Crystal record: Y2NiZn (P21/m)

The starting structure is a calculated one from the Alexandria database (agm005606201).

Structure relaxed by r2SCAN in the program VASP. Also run on that structure: the hybrid HSE06 (VASP). Relaxed separately: PBEsol (VASP) and the machine-learned potential MACE-MPA-0.

Computing times, on virtual CPUs of a shared Intel Xeon server
Method | k-points | One run
r2SCAN (VASP) | 8×9×6 | not given
r2SCAN (GPAW) | 8×9×6 | 34 min on 8 CPUs
PBEsol (VASP) | 8×9×6 | not given
mBEEF (VASP) | 8×9×6 | not given
r2SCAN+rVV10 (VASP) | 8×9×6 | not given
HSE06 (VASP) | 6×8×6 | not given
MACE-MPA-0 | n/a | under 1 s on 1 CPU
One run is the wall time to compute the 8-atom cell from scratch, at fixed geometry with those k-points, plus any analysis of its bands, orbitals and charges, which differs between methods. HSE06 (VASP) takes its exact exchange from every second k-point along each axis.

The properties listed below are for a state with no moment on Ni. HSE06 tends to make a metal's bands too wide and its moments too large, so a GGA is often nearer to measurement. The density of states is a broadened average over interpolated bands, and can be 20% or more from the value at the Fermi level itself.

The crystal is monoclinic (P21/m). Its primitive cell in extended XYZ format, in Å:
8
Lattice="-2.2201 0 -5.3817 0 4.3936 0 7.3056 0 0.0183" pbc="T T T"
Ni 5.408 3.295 -0.859
Ni -0.323 1.098 -4.505
Zn 0.739 3.295 -3.386
Zn 4.346 1.098 -1.977
Y 2.653 3.295 -0.949
Y 2.432 1.098 -4.414
Y 5.191 3.295 -3.839
Y -0.106 1.098 -1.525

Formation energy (eV/atom): r2SCAN gives −0.376, PBEsol gives −0.365, MACE-MPA-0 gives −0.379
Volume per atom (Å³): r2SCAN gives 21.57, PBEsol gives 20.75, MACE-MPA-0 gives 21.73
Bulk modulus (GPa): MACE-MPA-0 gives 62
Density of states at E_F (states/eV per atom): r2SCAN gives 0.83, HSE06 gives 0.66, PBEsol gives 0.84

It has no band gap in r2SCAN. It has none in HSE06 either.

At 0 K, MACE-MPA-0 finds no imaginary vibration in a supercell of 32 atoms.